Relaxed structures: PtNiGe

In PtNiGe, every Pt atom was replaced by Ru, Pd or Ir. Each began in the structure of PtNiGe, and the atoms and the lattice relaxed within its symmetry.

PtNiGe (P63/mmc), unstable to distortion according to a learned potential, relaxed in PBEsol (Quantum ESPRESSO):
{"group": "P6_3/mmc", "cell": {"a": 4.195, "c": 5.334}, "sites": [["Ge", "2c", "1/3", "2/3", 0.25], ["Ni", "2a", 0, 0, 0], ["Pt", "2d", "1/3", "2/3", 0.75]]}

PdNiGe (P63/mmc), unstable to distortion according to a learned potential, relaxed in PBEsol (Quantum ESPRESSO):
{"group": "P6_3/mmc", "cell": {"a": 4.186, "c": 5.235}, "sites": [["Ge", "2c", "1/3", "2/3", 0.25], ["Ni", "2a", 0, 0, 0], ["Pd", "2d", "1/3", "2/3", 0.75]]}

IrNiGe (P63/mmc), unstable to distortion according to a learned potential, relaxed in PBEsol (Quantum ESPRESSO):
{"group": "P6_3/mmc", "cell": {"a": 4.164, "c": 5.257}, "sites": [["Ge", "2c", "1/3", "2/3", 0.25], ["Ir", "2d", "1/3", "2/3", 0.75], ["Ni", "2a", 0, 0, 0]]}
